Ga5N4Sb (R3m)

Ga5N4Sb was built from Ga5N4P (R3m; itself made from GaN by substitution) by replacing P by Sb.

Method
Structure relaxed by r2SCAN in the program VASP. Relaxed separately: PBEsol (VASP) and the machine-learned potential PET-MAD-S 1.6.

Computing times, on virtual CPUs of a shared Intel Xeon server
Method | k-points | One run
r2SCAN (VASP) | 10×10×10 | 3.5 min on 8 CPUs
PBEsol (VASP) | 10×10×10 | 4.6 min on 4 CPUs
r2SCAN+rVV10 (VASP) | 10×10×10 | 16 min on 4 CPUs
HSE06 (VASP) | 10×10×10 | 9.2 h on 16 CPUs
PET-MAD-S 1.6 | n/a | under 1 s on 1 CPU
One run is the wall time to compute the 10-atom cell from scratch, at fixed geometry with those k-points, plus any analysis of its bands, orbitals and charges, which differs between methods. HSE06 (VASP) takes its exact exchange from every second k-point along each axis.

An atom moved by 1.0 Å as the cell relaxed, so its bonds may not be those that it was built with. The cell's proportions changed by 24% as it relaxed. A machine-learned potential finds that this structure, once disturbed, distorts and gains at least 6 meV per atom. The density of states is a broadened average over interpolated bands, and can be 20% or more from the value at the Fermi level itself.

Structure
{"space_group": "R3m (No. 160, hexagonal axes)", "abc_angstrom": [3.174, 3.174, 50.09], "angles": [90, 90, 120], "sites": [["N", "3a", 0, 0, 0.6429], ["N", "3a", 0, 0, 0.2575], ["N", "3a", 0, 0, 0.8724], ["N", "3a", 0, 0, 0.0282], ["Sb", "3a", 0, 0, 0.4292], ["Ga", "3a", 0, 0, 0.9894], ["Ga", "3a", 0, 0, 0.604], ["Ga", "3a", 0, 0, 0.2186], ["Ga", "3a", 0, 0, 0.8326], ["Ga", "3a", 0, 0, 0.3752]]}

Properties
Property | r2SCAN | PBEsol | PET-MAD-S 1.6
Formation energy (eV/atom) | −0.423 | −0.397 | −0.434
Volume per atom (Å³) | 14.57 | 14.16 | 14.49
Bulk modulus (GPa) | n/a | n/a | 98
Density of states at E_F (states/eV per atom) | 0.10 | 0.11 | n/a

It has no band gap in r2SCAN. It has none in HSE06 either. SOGGA11 in the program VASP disagrees on the formation energy, giving −0.151 eV/atom.

Stability
At 0 K, PET-MAD-S 1.6 finds it unstable, with imaginary vibration in a supercell of 40 atoms (down to 31i cm⁻¹).